Crystal record: Ta3Nb4WC4 (P3m1)

Ta3Nb4WC4 was modelled from Ta3Nb4VC4 (P3m1; itself made from Ta2C by substitution) by replacing V by W.

We optimised the atoms and lattice with plane-wave PBEsol in VASP, keeping the symmetry. We then ran r2SCAN (VASP) on the result. For comparison we relaxed it with the machine-learned potential MACE-MPA-0.

Computing times, on virtual CPUs of a shared server
Method | k-points | One run
PBEsol (VASP) | 12×12×2 | 2.8 min on 4 CPUs
r2SCAN (VASP) | 12×12×2 | 11 min on 4 CPUs
MACE-MPA-0 | n/a | under 1 s on 1 CPU
One run is the wall time to compute the 12-atom cell from scratch, at fixed geometry with those k-points, plus any analysis of its bands, orbitals and charges, which differs between methods.

The density of states is a broadened average over interpolated bands, and can be 20% or more from the value at the Fermi level itself. The formation energy's elemental references include diamond-cubic C.

The crystal is trigonal (P3m1). Its primitive cell in extended XYZ format, in Å:
12
Lattice="3.0973 0 0 -1.5487 2.6824 0 0 0 19.5602" pbc="T T T"
C 0 1.788 0.08
C 0 1.788 4.805
C 0 1.788 9.758
C 0 1.788 14.672
W 0 0 3.659
Nb 1.549 0.894 6.038
Nb 0 0 8.51
Nb 1.549 0.894 15.919
Nb 0 0 18.397
Ta 1.549 0.894 1.315
Ta 1.549 0.894 10.992
Ta 0 0 13.436

Property | Method and value
Formation energy (eV/atom) | PBEsol gives −0.546, MACE-MPA-0 gives −0.511
Volume per atom (Å³) | PBEsol gives 13.54, MACE-MPA-0 gives 13.78
Bulk modulus (GPa) | MACE-MPA-0 gives 275
Density of states within 0.4 eV of E_F (states/eV per atom) | PBEsol gives 0.39, r2SCAN gives 0.34

It has no band gap in PBEsol, and the states at the Fermi level are mainly Nb d and Ta d.

At 0 K, MACE-MPA-0 finds no imaginary vibration in a supercell of 48 atoms.